Relaxed structures: MgCdSSe

In MgCdSSe, every Mg atom was replaced by Be or Hg. Each began in the structure of MgCdSSe, and the atoms and the lattice relaxed within its symmetry.

MgCdSSe (R3m), relaxed in LDA (GPAW):
{"group": "R3m", "cell": {"a": 4.104, "c": 20.07}, "sites": [["Cd", "3a", 0, 0, 0.5094], ["Mg", "3a", 0, 0, 0.9998], ["S", "3a", 0, 0, 0.6334], ["Se", "3a", 0, 0, 0.1266]]}

MgCdSSe (R3m), relaxed in N12-SX (VASP):
{"group": "R3m", "cell": {"a": 4.165, "c": 20.475}, "sites": [["Cd", "3a", 0, 0, 0.4905], ["Mg", "3a", 0, 0, 0.9998], ["S", "3a", 0, 0, 0.3663], ["Se", "3a", 0, 0, 0.8742]]}

BeCdSSe (R3m), relaxed in r2SCAN (our DFT code):
{"group": "R3m", "cell": {"a": 3.84, "c": 19.8}, "sites": [["Be", "3a", 0, 0, 0.0032], ["Cd", "3a", 0, 0, 0.513], ["S", "3a", 0, 0, 0.6393], ["Se", "3a", 0, 0, 0.1137]]}

BeCdSSe (R3m), relaxed in HSE06 (VASP):
{"group": "R3m", "cell": {"a": 3.841, "c": 19.762}, "sites": [["Be", "3a", 0, 0, 0.9969], ["Cd", "3a", 0, 0, 0.4871], ["S", "3a", 0, 0, 0.3604], ["Se", "3a", 0, 0, 0.8864]]}

HgCdSSe (R3m), relaxed in N12-SX (VASP):
{"group": "R3m", "cell": {"a": 4.264, "c": 20.882}, "sites": [["Cd", "3a", 0, 0, 0.4921], ["Hg", "3a", 0, 0, 0.9983], ["S", "3a", 0, 0, 0.3702], ["Se", "3a", 0, 0, 0.8703]]}

HgCdSSe (R3m), relaxed in HSE06 (VASP):
{"group": "R3m", "cell": {"a": 4.27, "c": 20.903}, "sites": [["Cd", "3a", 0, 0, 0.5078], ["Hg", "3a", 0, 0, 0.0018], ["S", "3a", 0, 0, 0.6299], ["Se", "3a", 0, 0, 0.1296]]}
